Relaxed structures: Pb4Sn2S3Se3

Biaxial strain was applied to Pb4Sn2S3Se3 in the (100) plane. Positive strain is tensile. Indices refer to the conventional cell of the ordered crystal (Cm). The atoms and the rest of the lattice relaxed, so that the only stress is the imposed one.

Pb4Sn2S3Se3 (Cm), relaxed in HSE06 (our DFT code):
{"group": "Cm", "cell": {"a": 22.23, "b": 4.252, "c": 7.481, "beta": 109.48}, "sites": [["Pb", "2a", 0.002, 0.5, 0.5102], ["Pb", "2a", 0.1619, 0, 0.8449], ["Pb", "2a", 0.33, 0, 0.6898], ["Pb", "2a", 0.4975, 0.5, 0.008], ["S", "2a", 0.081, 0.5, 0.8916], ["S", "2a", 0.2433, 0.5, 0.7196], ["S", "2a", 0.4195, 0, 0.0733], ["Se", "2a", 0.0878, 0, 0.4077], ["Se", "2a", 0.2563, 0, 0.2473], ["Se", "2a", 0.4125, 0.5, 0.5649], ["Sn", "2a", 0.1722, 0.5, 0.3593], ["Sn", "2a", 0.3358, 0.5, 0.1834]]}

Pb4Sn2S3Se3 (Cm), relaxed in LDA (VASP):
{"group": "Cm", "cell": {"a": 21.689, "b": 4.171, "c": 7.226, "beta": 109.36}, "sites": [["Pb", "2a", 0.0017, 0.5, 0.5045], ["Pb", "2a", 0.1652, 0, 0.838], ["Pb", "2a", 0.3305, 0, 0.6815], ["Pb", "2a", 0.4992, 0.5, 0.9979], ["S", "2a", 0.083, 0.5, 0.9214], ["S", "2a", 0.2457, 0.5, 0.742], ["S", "2a", 0.4164, 0, 0.0882], ["Se", "2a", 0.0865, 0, 0.4098], ["Se", "2a", 0.2535, 0, 0.2503], ["Se", "2a", 0.4125, 0.5, 0.5703], ["Sn", "2a", 0.1704, 0.5, 0.3371], ["Sn", "2a", 0.3356, 0.5, 0.1589]]}

Pb4Sn2S3Se3 (Cm), relaxed in optB88-vdW (CP2K):
{"group": "Cm", "cell": {"a": 22.496, "b": 4.318, "c": 7.579, "beta": 109.57}, "sites": [["Pb", "2a", 0.0018, 0.5, 0.5132], ["Pb", "2a", 0.1635, 0, 0.8463], ["Pb", "2a", 0.3307, 0, 0.6903], ["Pb", "2a", 0.4987, 0.5, 0.0079], ["S", "2a", 0.0814, 0.5, 0.8977], ["S", "2a", 0.2443, 0.5, 0.7255], ["S", "2a", 0.4184, 0, 0.0725], ["Se", "2a", 0.0864, 0, 0.4056], ["Se", "2a", 0.2547, 0, 0.243], ["Se", "2a", 0.4126, 0.5, 0.5653], ["Sn", "2a", 0.1715, 0.5, 0.3559], ["Sn", "2a", 0.336, 0.5, 0.1767]]}

Pb4Sn2S3Se3 (Cm), -0.5% biaxial strain in the (100) plane, relaxed in HSE06 (our DFT code):
{"group": "Cm", "cell": {"a": 22.289, "b": 4.23, "c": 7.442, "beta": 109.18}, "sites": [["Pb", "2a", 0.0025, 0.5, 0.5101], ["Pb", "2a", 0.1622, 0, 0.8446], ["Pb", "2a", 0.3302, 0, 0.6895], ["Pb", "2a", 0.4979, 0.5, 0.0079], ["S", "2a", 0.0807, 0.5, 0.8928], ["S", "2a", 0.2427, 0.5, 0.7196], ["S", "2a", 0.4191, 0, 0.0747], ["Se", "2a", 0.0874, 0, 0.4075], ["Se", "2a", 0.256, 0, 0.2475], ["Se", "2a", 0.4119, 0.5, 0.565], ["Sn", "2a", 0.1728, 0.5, 0.3583], ["Sn", "2a", 0.3365, 0.5, 0.1825]]}

Pb4Sn2S3Se3 (Cm), -0.5% biaxial strain in the (100) plane, relaxed in PBEsol (our DFT code):
{"group": "Cm", "cell": {"a": 21.989, "b": 4.184, "c": 7.253, "beta": 108.91}, "sites": [["Pb", "2a", 0.0025, 0.5, 0.507], ["Pb", "2a", 0.165, 0, 0.8404], ["Pb", "2a", 0.3306, 0, 0.6843], ["Pb", "2a", 0.4999, 0.5, 0.0006], ["S", "2a", 0.0812, 0.5, 0.9127], ["S", "2a", 0.2437, 0.5, 0.7339], ["S", "2a", 0.4161, 0, 0.085], ["Se", "2a", 0.0862, 0, 0.4085], ["Se", "2a", 0.2536, 0, 0.2492], ["Se", "2a", 0.4117, 0.5, 0.5682], ["Sn", "2a", 0.1722, 0.5, 0.3446], ["Sn", "2a", 0.3373, 0.5, 0.1656]]}

Pb4Sn2S3Se3 (Cm), -0.5% biaxial strain in the (100) plane, relaxed in r2SCAN (our DFT code):
{"group": "Cm", "cell": {"a": 22.287, "b": 4.235, "c": 7.444, "beta": 108.96}, "sites": [["Pb", "2a", 0.0028, 0.5, 0.5098], ["Pb", "2a", 0.1631, 0, 0.8459], ["Pb", "2a", 0.3307, 0, 0.6913], ["Pb", "2a", 0.4989, 0.5, 0.0082], ["S", "2a", 0.0801, 0.5, 0.8935], ["S", "2a", 0.2418, 0.5, 0.7184], ["S", "2a", 0.4185, 0, 0.076], ["Se", "2a", 0.0869, 0, 0.4064], ["Se", "2a", 0.2555, 0, 0.2472], ["Se", "2a", 0.4112, 0.5, 0.5641], ["Sn", "2a", 0.1732, 0.5, 0.3568], ["Sn", "2a", 0.3373, 0.5, 0.1823]]}

Pb4Sn2S3Se3 (Cm), -0.5% biaxial strain in the (100) plane, relaxed in optB88-vdW (CP2K):
{"group": "Cm", "cell": {"a": 22.559, "b": 4.296, "c": 7.543, "beta": 109.26}, "sites": [["Pb", "2a", 0.0025, 0.5, 0.5132], ["Pb", "2a", 0.1641, 0, 0.8458], ["Pb", "2a", 0.3311, 0, 0.6898], ["Pb", "2a", 0.4994, 0.5, 0.0076], ["S", "2a", 0.0809, 0.5, 0.8987], ["S", "2a", 0.2436, 0.5, 0.7257], ["S", "2a", 0.4176, 0, 0.0736], ["Se", "2a", 0.0857, 0, 0.4056], ["Se", "2a", 0.2541, 0, 0.2433], ["Se", "2a", 0.412, 0.5, 0.5656], ["Sn", "2a", 0.1722, 0.5, 0.3551], ["Sn", "2a", 0.3368, 0.5, 0.1761]]}

Pb4Sn2S3Se3 (Cm), -1% biaxial strain in the (100) plane, relaxed in HSE06 (our DFT code):
{"group": "Cm", "cell": {"a": 22.352, "b": 4.209, "c": 7.405, "beta": 108.97}, "sites": [["Pb", "2a", 0.0027, 0.5, 0.5095], ["Pb", "2a", 0.1624, 0, 0.8436], ["Pb", "2a", 0.3301, 0, 0.6882], ["Pb", "2a", 0.4983, 0.5, 0.0071], ["S", "2a", 0.0804, 0.5, 0.8942], ["S", "2a", 0.2423, 0.5, 0.7201], ["S", "2a", 0.4187, 0, 0.0764], ["Se", "2a", 0.0872, 0, 0.4082], ["Se", "2a", 0.256, 0, 0.2486], ["Se", "2a", 0.4117, 0.5, 0.5659], ["Sn", "2a", 0.1731, 0.5, 0.3567], ["Sn", "2a", 0.3373, 0.5, 0.1816]]}

Pb4Sn2S3Se3 (Cm), -1% biaxial strain in the (100) plane, relaxed in PBEsol (our DFT code):
{"group": "Cm", "cell": {"a": 22.085, "b": 4.163, "c": 7.216, "beta": 108.72}, "sites": [["Pb", "2a", 0.0026, 0.5, 0.5068], ["Pb", "2a", 0.165, 0, 0.8402], ["Pb", "2a", 0.3305, 0, 0.6842], ["Pb", "2a", 0.5, 0.5, 0.0003], ["S", "2a", 0.0811, 0.5, 0.9131], ["S", "2a", 0.2434, 0.5, 0.7338], ["S", "2a", 0.4162, 0, 0.0858], ["Se", "2a", 0.0863, 0, 0.4087], ["Se", "2a", 0.2537, 0, 0.2496], ["Se", "2a", 0.4115, 0.5, 0.5684], ["Sn", "2a", 0.1723, 0.5, 0.344], ["Sn", "2a", 0.3375, 0.5, 0.1654]]}

Pb4Sn2S3Se3 (Cm), -1% biaxial strain in the (100) plane, relaxed in r2SCAN (our DFT code):
{"group": "Cm", "cell": {"a": 22.354, "b": 4.213, "c": 7.407, "beta": 108.6}, "sites": [["Pb", "2a", 0.0004, 0, 0.0078], ["Pb", "2a", 0.0037, 0.5, 0.5095], ["Pb", "2a", 0.1642, 0, 0.845], ["Pb", "2a", 0.3312, 0, 0.6902], ["S", "2a", 0.0791, 0.5, 0.8956], ["S", "2a", 0.2408, 0.5, 0.7189], ["S", "2a", 0.417, 0, 0.0785], ["Se", "2a", 0.0857, 0, 0.4065], ["Se", "2a", 0.2543, 0, 0.2478], ["Se", "2a", 0.4103, 0.5, 0.5647], ["Sn", "2a", 0.1743, 0.5, 0.3545], ["Sn", "2a", 0.3391, 0.5, 0.1809]]}

Pb4Sn2S3Se3 (Cm), -1% biaxial strain in the (100) plane, relaxed in optB88-vdW (CP2K):
{"group": "Cm", "cell": {"a": 22.644, "b": 4.274, "c": 7.505, "beta": 108.86}, "sites": [["Pb", "2a", 0.0013, 0, 0.0067], ["Pb", "2a", 0.0036, 0.5, 0.5126], ["Pb", "2a", 0.1657, 0, 0.8445], ["Pb", "2a", 0.3321, 0, 0.6887], ["S", "2a", 0.0796, 0.5, 0.9005], ["S", "2a", 0.2424, 0.5, 0.7265], ["S", "2a", 0.4157, 0, 0.0759], ["Se", "2a", 0.0841, 0, 0.4059], ["Se", "2a", 0.2523, 0, 0.2443], ["Se", "2a", 0.4108, 0.5, 0.5664], ["Sn", "2a", 0.1735, 0.5, 0.3531], ["Sn", "2a", 0.3389, 0.5, 0.175]]}

Pb4Sn2S3Se3 (Cm), -1.5% biaxial strain in the (100) plane, relaxed in HSE06 (our DFT code):
{"group": "Cm", "cell": {"a": 22.445, "b": 4.188, "c": 7.368, "beta": 108.45}, "sites": [["Pb", "2a", 0.002, 0, 0.0065], ["Pb", "2a", 0.0043, 0.5, 0.5091], ["Pb", "2a", 0.1652, 0, 0.8425], ["Pb", "2a", 0.3315, 0, 0.687], ["S", "2a", 0.0783, 0.5, 0.8981], ["S", "2a", 0.2402, 0.5, 0.7211], ["S", "2a", 0.4154, 0, 0.0807], ["Se", "2a", 0.0845, 0, 0.4079], ["Se", "2a", 0.2529, 0, 0.2491], ["Se", "2a", 0.4097, 0.5, 0.5665], ["Sn", "2a", 0.1752, 0.5, 0.3528], ["Sn", "2a", 0.3408, 0.5, 0.1788]]}

Pb4Sn2S3Se3 (Cm), -1.5% biaxial strain in the (100) plane, relaxed in PBEsol (our DFT code):
{"group": "Cm", "cell": {"a": 22.182, "b": 4.141, "c": 7.18, "beta": 108.52}, "sites": [["Pb", "2a", 0, 0, 0], ["Pb", "2a", 0.0026, 0.5, 0.5066], ["Pb", "2a", 0.1649, 0, 0.84], ["Pb", "2a", 0.3304, 0, 0.6842], ["S", "2a", 0.081, 0.5, 0.9134], ["S", "2a", 0.243, 0.5, 0.7335], ["S", "2a", 0.4163, 0, 0.0864], ["Se", "2a", 0.0863, 0, 0.4088], ["Se", "2a", 0.2539, 0, 0.2499], ["Se", "2a", 0.4113, 0.5, 0.5686], ["Sn", "2a", 0.1723, 0.5, 0.3434], ["Sn", "2a", 0.3378, 0.5, 0.1652]]}

Pb4Sn2S3Se3 (Cm), -1.5% biaxial strain in the (100) plane, relaxed in r2SCAN (our DFT code):
{"group": "Cm", "cell": {"a": 22.47, "b": 4.192, "c": 7.369, "beta": 108.33}, "sites": [["Pb", "2a", 0.002, 0, 0.0068], ["Pb", "2a", 0.0043, 0.5, 0.5088], ["Pb", "2a", 0.1653, 0, 0.8435], ["Pb", "2a", 0.3316, 0, 0.6888], ["S", "2a", 0.0782, 0.5, 0.8976], ["S", "2a", 0.2398, 0.5, 0.7197], ["S", "2a", 0.4156, 0, 0.0812], ["Se", "2a", 0.0847, 0, 0.4072], ["Se", "2a", 0.2531, 0, 0.249], ["Se", "2a", 0.4094, 0.5, 0.5658], ["Sn", "2a", 0.1751, 0.5, 0.3522], ["Sn", "2a", 0.3408, 0.5, 0.1793]]}

Pb4Sn2S3Se3 (Cm), -1.5% biaxial strain in the (100) plane, relaxed in LDA (VASP):
{"group": "Cm", "cell": {"a": 21.997, "b": 4.108, "c": 7.117, "beta": 108.69}, "sites": [["Pb", "2a", 0.0021, 0.5, 0.5052], ["Pb", "2a", 0.165, 0, 0.8384], ["Pb", "2a", 0.3303, 0, 0.6825], ["Pb", "2a", 0.4994, 0.5, 0.998], ["S", "2a", 0.0822, 0.5, 0.9192], ["S", "2a", 0.2441, 0.5, 0.7381], ["S", "2a", 0.4167, 0, 0.089], ["Se", "2a", 0.0866, 0, 0.4097], ["Se", "2a", 0.254, 0, 0.2509], ["Se", "2a", 0.4118, 0.5, 0.5695], ["Sn", "2a", 0.1712, 0.5, 0.339], ["Sn", "2a", 0.3366, 0.5, 0.1605]]}

Pb4Sn2S3Se3 (Cm), -1.5% biaxial strain in the (100) plane, relaxed in optB88-vdW (CP2K):
{"group": "Cm", "cell": {"a": 22.885, "b": 4.253, "c": 7.467, "beta": 108.64}, "sites": [["Pb", "2a", 0.0048, 0, 0.0035], ["Pb", "2a", 0.0048, 0.5, 0.5101], ["Pb", "2a", 0.1687, 0, 0.8403], ["Pb", "2a", 0.3337, 0, 0.6848], ["S", "2a", 0.0778, 0.5, 0.9043], ["S", "2a", 0.2408, 0.5, 0.7291], ["S", "2a", 0.4127, 0, 0.0811], ["Se", "2a", 0.0817, 0, 0.4087], ["Se", "2a", 0.2494, 0, 0.248], ["Se", "2a", 0.4092, 0.5, 0.5695], ["Sn", "2a", 0.1748, 0.5, 0.3489], ["Sn", "2a", 0.3417, 0.5, 0.1718]]}

Pb4Sn2S3Se3 (Cm), -1.5% biaxial strain in the (100) plane, other dimensions held, relaxed in HSE06 (our DFT code):
{"group": "Cm", "cell": {"a": 22.195, "b": 4.188, "c": 7.368, "beta": 109.21}, "sites": [["Pb", "2a", 0.0027, 0.5, 0.5083], ["Pb", "2a", 0.1638, 0, 0.8437], ["Pb", "2a", 0.3304, 0, 0.6869], ["Pb", "2a", 0.4998, 0.5, 0.0057], ["S", "2a", 0.0802, 0.5, 0.9003], ["S", "2a", 0.2423, 0.5, 0.7236], ["S", "2a", 0.4173, 0, 0.08], ["Se", "2a", 0.0863, 0, 0.408], ["Se", "2a", 0.2546, 0, 0.2488], ["Se", "2a", 0.4113, 0.5, 0.5659], ["Sn", "2a", 0.1732, 0.5, 0.3527], ["Sn", "2a", 0.3381, 0.5, 0.1763]]}

Pb4Sn2S3Se3 (Cm), -1.5% biaxial strain in the (100) plane, other dimensions held, relaxed in PBEsol (our DFT code):
{"group": "Cm", "cell": {"a": 21.859, "b": 4.141, "c": 7.18, "beta": 108.84}, "sites": [["Pb", "2a", 0.0022, 0.5, 0.5058], ["Pb", "2a", 0.1651, 0, 0.8389], ["Pb", "2a", 0.3304, 0, 0.683], ["Pb", "2a", 0.4994, 0.5, 0.9984], ["S", "2a", 0.0823, 0.5, 0.919], ["S", "2a", 0.2443, 0.5, 0.7378], ["S", "2a", 0.4166, 0, 0.0885], ["Se", "2a", 0.0865, 0, 0.4093], ["Se", "2a", 0.2539, 0, 0.2505], ["Se", "2a", 0.4118, 0.5, 0.5688], ["Sn", "2a", 0.1712, 0.5, 0.3394], ["Sn", "2a", 0.3364, 0.5, 0.1607]]}

Pb4Sn2S3Se3 (Cm), -1.5% biaxial strain in the (100) plane, other dimensions held, relaxed in r2SCAN (our DFT code):
{"group": "Cm", "cell": {"a": 22.199, "b": 4.192, "c": 7.369, "beta": 109.11}, "sites": [["Pb", "2a", 0.0006, 0, 0.0051], ["Pb", "2a", 0.0029, 0.5, 0.5077], ["Pb", "2a", 0.1646, 0, 0.8442], ["Pb", "2a", 0.3307, 0, 0.6881], ["S", "2a", 0.0798, 0.5, 0.9014], ["S", "2a", 0.2416, 0.5, 0.7231], ["S", "2a", 0.4167, 0, 0.0816], ["Se", "2a", 0.0861, 0, 0.4074], ["Se", "2a", 0.2541, 0, 0.249], ["Se", "2a", 0.4109, 0.5, 0.5656], ["Sn", "2a", 0.1733, 0.5, 0.3508], ["Sn", "2a", 0.3387, 0.5, 0.176]]}

Pb4Sn2S3Se3 (Cm), -1.5% biaxial strain in the (100) plane, other dimensions held, relaxed in optB88-vdW (CP2K):
{"group": "Cm", "cell": {"a": 22.46, "b": 4.253, "c": 7.467, "beta": 109.32}, "sites": [["Pb", "2a", 0.0002, 0, 0.0049], ["Pb", "2a", 0.0023, 0.5, 0.5108], ["Pb", "2a", 0.1648, 0, 0.8439], ["Pb", "2a", 0.3311, 0, 0.6874], ["S", "2a", 0.0809, 0.5, 0.9042], ["S", "2a", 0.2436, 0.5, 0.7294], ["S", "2a", 0.417, 0, 0.078], ["Se", "2a", 0.0854, 0, 0.407], ["Se", "2a", 0.2536, 0, 0.2456], ["Se", "2a", 0.4118, 0.5, 0.5673], ["Sn", "2a", 0.172, 0.5, 0.3501], ["Sn", "2a", 0.3373, 0.5, 0.1714]]}
